Crystal record: Hf2ZrTiN4 (R3m)

The starting structure is that of HfN (Fm-3m), with 1/4 of the Hf replaced by Zr and 1/4 of the Hf replaced by Ti in one ordered arrangement.

Method
We optimised the atoms and lattice with plane-wave PBEsol in Quantum ESPRESSO, keeping the symmetry. For comparison we relaxed it with the machine-learned potential SevenNet-0.

Computing times, on virtual CPUs of a shared server
Method | k-points | One run
PBEsol (Quantum ESPRESSO) | 13×13×13 | 6.1 min on 8 CPUs
SevenNet-0 | n/a | under 1 s on 1 CPU
One run is the wall time to compute the 8-atom cell from scratch, at fixed geometry with those k-points, plus any analysis of its bands, orbitals and charges, which differs between methods.

The density of states is a broadened average over interpolated bands, and can be 20% or more from the value at the Fermi level itself. The k-mesh alone can make changes of about 3% in the density of states, so its trend here is hardly resolved.

Properties
Property | Method and value
Formation energy (eV/atom) | PBEsol gives −1.938, SevenNet-0 gives −1.764
Volume per atom (Å³) | PBEsol gives 10.98, SevenNet-0 gives 11.32
Bulk modulus (GPa) | SevenNet-0 gives 272
Density of states at E_F (states/eV per atom) | PBEsol gives 0.31

It has no band gap in PBEsol, and the states at the Fermi level are mainly Hf d and Ti d.

Stability
At 0 K, SevenNet-0 finds no imaginary vibration in a supercell of 32 atoms.

Structure
{"space_group": "R3m (No. 160, hexagonal axes)", "abc_angstrom": [3.147, 3.147, 30.737], "angles": [90, 90, 120], "sites": [["N", "3a", 0, 0, 0.6273], ["N", "3a", 0, 0, 0.8765], ["N", "3a", 0, 0, 0.1253], ["N", "3a", 0, 0, 0.3706], ["Ti", "3a", 0, 0, 0.0001], ["Zr", "3a", 0, 0, 0.7472], ["Hf", "3a", 0, 0, 0.2528], ["Hf", "3a", 0, 0, 0.5002]]}